Computed properties of LaYSeP (R3m)

LaYSeP was modelled from LaYSeS (R3m) by replacing S by P.

Method
r2SCAN: meta-GGA DFT, gave the structure
HSE06: hybrid DFT, relaxed for itself

Computing times, on virtual CPUs of a shared AMD EPYC server
Method | k-points | One run
r2SCAN | 10×10×10 | 79 s on 1 CPU
HSE12s | 8×8×8 | 1.7 min on 4 CPUs
HSE06 | 8×8×8 | 1.9 min on 4 CPUs
One run is the wall time to compute the 4-atom cell from scratch, at fixed geometry with those k-points, plus any analysis of its bands, orbitals and charges, which differs between methods.

The formation energy's elemental references include orthorhombic P. The plasma energy is the unscreened one, from the bands' slopes on the Fermi surface, which was sampled on a fine grid of its own, and not on the k-mesh. It is not the plasmon's energy, which is shifted by transitions between bands. Among metals that have been measured, Drude fits to optical data mostly come within 10% of such values for simple and noble metals. They are up to about 40% lower for transition metals and their compounds, and lower still for strongly correlated ones. The mean over directions is a root mean square. The resistivity is only the part that phonons cause in a perfect, ordered crystal, by the Boltzmann equation with harmonic phonons and no thermal expansion. In tests, half of 74 compounds measured 1.1 to 2 times r2SCAN's value, or 1.2 to 2.1 times PBEsol's, in part from their defects. A quarter measured more, carbides often several times as much, and a few about a third less than was computed. The mean over directions is the inverse of the mean conductivity, and is near a polycrystal's value. HSE06 tends to make a metal's bands too wide and its moments too large, so a GGA is often nearer to measurement.

Structure
data_LaYSeP
_symmetry_space_group_name_H-M 'R3m'
_symmetry_Int_Tables_number 160
_cell_length_a 4.147
_cell_length_b 4.147
_cell_length_c 20.739
_cell_angle_alpha 90
_cell_angle_beta 90
_cell_angle_gamma 120
loop_
_atom_site_label
_atom_site_fract_x
_atom_site_fract_y
_atom_site_fract_z
P1 0 0 0.7487
Se1 0 0 0.2378
Y1 0 0 0.487
La1 0 0 0.9995

Properties
Method | Formation energy (eV/atom) | Volume per atom (Å³) | Resistivity from phonons at 300 K (mean over directions), in μΩ cm | Drude plasma energy (mean over directions), in eV
r2SCAN | −2.089 | 25.73 | 20.3 | 4.23
HSE06 | −2.053 | 25.46 | n/a | n/a

It has no band gap in r2SCAN, and the states at the Fermi level are mainly La d and Y d. It has none in HSE12s or HSE06 either.

Stability
At 0 K, r2SCAN finds no imaginary vibration in a supercell of 256 atoms.